Computed properties of Ga3Al2N2As3 (Imm2)

Ga3Al2N2As3 was modelled from Ga3Al2P2As3 (Imm2; itself made from GaAs by substitution) by replacing P by N.

Method
Structure relaxed by PBE in the program VASP. Relaxed separately: the machine-learned potential PET-MAD-S 1.6.

Computing times, on virtual CPUs of a shared server
Method | k-points | One run
PBE (VASP) | 6×6×6 | 3.6 min on 1 CPU
mBJ (VASP) | 6×6×6 | 19 min on 2 CPUs
PET-MAD-S 1.6 | n/a | under 1 s on 1 CPU
One run is the wall time to compute the 10-atom cell from scratch, at fixed geometry with those k-points, plus any analysis of its bands, orbitals and charges, which differs between methods.

Structure
Orthorhombic, Imm2 (No. 44), with a = 3.728 Å, b = 18.546 Å, c = 5.198 Å
Al 4d (0, 0.1773, 0.038)
N 4d (0, 0.0932, 0.244)
Ga 4d (0, 0.3991, 0.947), 2a (0, 0, 0.046)
As 2b (0, 1/2, 0.247), 4d (0, 0.2981, 0.250)

Al has 3 As at 2.43 to 2.50 and 1 N at 1.89 Å; Ga has 2 As at 2.43 to 2.45 and 2 N at 2.01 to 2.15 Å.

Properties
Property | PBE | PET-MAD-S 1.6
Formation energy (eV/atom) | −0.322 | −0.442
Volume per atom (Å³) | 17.97 | 17.37
Bulk modulus (GPa) | n/a | 96

It has no band gap in PBE.

Stability
At 0 K, PET-MAD-S 1.6 finds no imaginary vibration in a supercell of 80 atoms.